Relaxed structures: Mo2Cr2CN3

The C and N atoms of Mo2Cr2CN3 were arranged in different patterns on the sites that they share. All patterns used one cell of 16 atoms with 8 of these sites, and the atoms and the lattice relaxed.

Mo2Cr2CN3 (P-6m2), P-6m2 order with 15% unlike pairs, relaxed in PBEsol (VASP):
{"group": "P-6m2", "cell": {"a": 2.794, "c": 21.34}, "sites": [["C", "2g", 0, 0, 0.0674], ["Cr", "2h", "1/3", "2/3", 0.1259], ["Cr", "2h", "1/3", "2/3", 0.3754], ["Mo", "1c", "1/3", "2/3", 0], ["Mo", "1d", "1/3", "2/3", 0.5], ["Mo", "2h", "1/3", "2/3", 0.2513], ["N", "2g", 0, 0, 0.4354], ["N", "2i", "2/3", "1/3", 0.1874], ["N", "2i", "2/3", "1/3", 0.3164]]}
